Relaxed structures: CaSc2Zr3N6

In CaSc2Zr3N6, one Zr atom in 9 (site 2 of 2) was replaced by Ti or Bi. All runs used one cell of 36 atoms, in which the atoms and the lattice relaxed.

CaSc2Zr3N6 (P-1), relaxed in PBEsol:
{"group": "P-1", "cell": {"a": 3.219, "b": 6.482, "c": 7.221, "alpha": 76.88, "beta": 77.12, "gamma": 89.98}, "sites": [["Ca", "1a", 0, 0, 0], ["N", "2i", 0.1673, 0.5836, 0.6656], ["N", "2i", 0.1728, 0.0853, 0.6543], ["N", "2i", 0.4994, 0.268, 0.0015], ["Sc", "2i", 0.3323, 0.6652, 0.3354], ["Zr", "1c", 0, 0.5, 0], ["Zr", "2i", 0.3334, 0.1674, 0.3333]]}

Ti substituting for Zr (site 2 of 2) in CaSc2Zr3N6 (P-1), 1 in 9, relaxed in r2SCAN:
36
Lattice="1.5228 3.2312 -6.3312 -7.0638 -4.846 0.0057 -7.0633 4.8452 0.0046" pbc="T T T"
Ca -5.53 1.615 -6.324
Ca -5.555 4.861 -6.32
Ca -5.555 8.063 -6.323
N -3.174 1.616 -5.766
N -10.289 3.234 -5.782
N -3.225 4.843 -5.788
Zr -8.147 -0.032 -5.275
Ti -1.119 1.618 -5.266
Zr -8.149 3.262 -5.262
N -5.966 -0.002 -4.629
N -5.967 3.232 -4.63
N -5.998 6.461 -4.635
Sc -3.662 0.01 -4.209
Sc -10.741 1.616 -4.199
Sc -3.662 3.221 -4.214
N -8.537 1.615 -3.69
N -1.471 3.207 -3.714
N -8.534 4.871 -3.711
Zr -6.319 -1.63 -3.18
Zr -6.306 1.613 -3.16
Zr -6.318 4.862 -3.179
N -4.064 -1.618 -2.628
N -11.13 0.002 -2.627
N -4.066 1.615 -2.632
Sc -8.918 -0.001 -2.112
Sc -1.851 1.612 -2.143
Sc -8.927 3.233 -2.082
N -6.649 -3.23 -1.698
N -6.646 0 -1.696
N -6.641 3.231 -1.698
Zr -4.449 3.233 -1.059
Zr -4.442 -0.015 -1.043
Zr -11.503 1.626 -1.035
N -9.377 -1.614 -0.533
N -2.321 -0.026 -0.515
N -9.383 1.636 -0.514

Ti substituting for Zr (site 2 of 2) in CaSc2Zr3N6 (P-1), 1 in 9, relaxed in PBEsol:
36
Lattice="1.5119 3.2077 -6.2832 -7.011 -4.8101 0.0065 -7.0109 4.81 0.005" pbc="T T T"
Ca -5.486 1.603 -6.274
Ca -5.513 4.825 -6.273
Ca -5.513 8.005 -6.275
N -3.147 1.604 -5.721
N -10.217 3.211 -5.737
N -3.205 4.808 -5.743
Zr -8.085 -0.026 -5.232
Ti -1.103 1.606 -5.227
Zr -8.086 3.234 -5.222
N -5.916 -0.002 -4.598
N -5.916 3.209 -4.599
N -5.964 6.414 -4.609
Sc -3.636 0.009 -4.177
Sc -10.662 1.605 -4.169
Sc -3.636 3.199 -4.181
N -8.476 1.604 -3.66
N -1.46 3.178 -3.689
N -8.47 4.841 -3.685
Zr -6.271 -1.616 -3.152
Zr -6.271 4.825 -3.153
Zr -6.258 1.602 -3.136
N -4.033 -1.606 -2.61
N -11.046 0.003 -2.608
N -4.034 1.603 -2.613
Sc -8.852 -0.001 -2.094
Sc -1.838 1.601 -2.122
Sc -8.86 3.21 -2.069
N -6.602 -3.206 -1.678
N -6.599 -0.001 -1.677
N -6.596 3.209 -1.681
Zr -4.419 3.209 -1.051
Zr -4.411 -0.012 -1.036
Zr -11.422 1.613 -1.029
N -9.3 -1.602 -0.528
N -2.3 -0.032 -0.505
N -9.31 1.633 -0.504

Bi substituting for Zr (site 2 of 2) in CaSc2Zr3N6 (P-1), 1 in 9, relaxed in r2SCAN:
36
Lattice="1.5088 3.2674 -6.399 -7.1249 -4.9019 -0.0254 -7.1267 4.9045 -0.0238" pbc="T T T"
Ca 1.504 3.266 -6.392
Ca -5.62 4.903 -6.415
N -3.355 1.632 -5.911
N -10.405 3.278 -5.895
N -3.278 4.893 -5.874
Zr -8.252 0.035 -5.357
Bi -1.102 1.639 -5.358
Zr -8.257 3.235 -5.367
N -6.042 -0.008 -4.701
N -6.037 3.277 -4.695
N -5.847 6.538 -4.598
Sc -3.75 -0.011 -4.271
Sc -10.842 1.629 -4.293
Sc -3.76 3.286 -4.264
N -8.62 1.638 -3.774
N -1.512 3.352 -3.687
N -8.639 4.815 -3.712
Zr -6.335 -1.63 -3.205
Zr -6.366 1.637 -3.223
Zr -6.352 4.896 -3.202
N -4.117 -1.62 -2.664
N -11.251 -0.018 -2.696
N -4.115 1.64 -2.696
Sc -9.013 -0.002 -2.178
Sc -9.011 3.249 -2.21
Sc -1.899 1.654 -2.147
N -6.709 -3.269 -1.749
N -6.693 0.006 -1.744
N -6.728 3.267 -1.733
Zr -4.502 0.029 -1.097
Zr -11.627 1.609 -1.116
Zr -4.504 3.268 -1.086
N -2.356 0.125 -0.652
N -9.482 1.522 -0.679
N -9.473 -1.636 -0.573
Ca -7.146 -1.631 -0.03

Bi substituting for Zr (site 2 of 2) in CaSc2Zr3N6 (P-1), 1 in 9, relaxed in PBEsol:
36
Lattice="1.4978 3.2442 -6.3511 -7.073 -4.8667 -0.025 -7.0747 4.869 -0.0238" pbc="T T T"
Ca -5.578 -1.622 -6.37
Ca -5.576 4.866 -6.367
N -3.339 1.622 -5.868
N -10.333 3.253 -5.851
N -3.258 4.86 -5.831
Zr -8.189 0.034 -5.318
Bi -1.081 1.626 -5.318
Zr -8.194 3.213 -5.325
N -5.995 -0.007 -4.67
N -5.992 3.253 -4.665
N -5.806 6.49 -4.572
Sc -10.76 1.619 -4.26
Sc -3.722 -0.011 -4.241
Sc -3.731 3.261 -4.235
N -8.557 1.626 -3.744
N -1.502 3.331 -3.656
N -8.576 4.779 -3.68
Zr -6.292 -1.616 -3.18
Zr -6.319 1.625 -3.198
Zr -6.306 4.859 -3.177
N -11.168 -0.017 -2.676
N -4.085 1.63 -2.676
N -4.086 -1.611 -2.647
Sc -8.948 -0.002 -2.161
Sc -8.946 3.224 -2.189
Sc -1.884 1.643 -2.133
N -6.663 -3.245 -1.731
N -6.649 0.006 -1.726
N -6.679 3.242 -1.714
Zr -4.473 0.024 -1.09
Zr -11.547 1.601 -1.108
Zr -4.473 3.244 -1.078
N -9.407 1.511 -0.672
N -9.401 -1.624 -0.57
N -2.333 0.123 -0.648
Ca -7.097 -1.619 -0.03
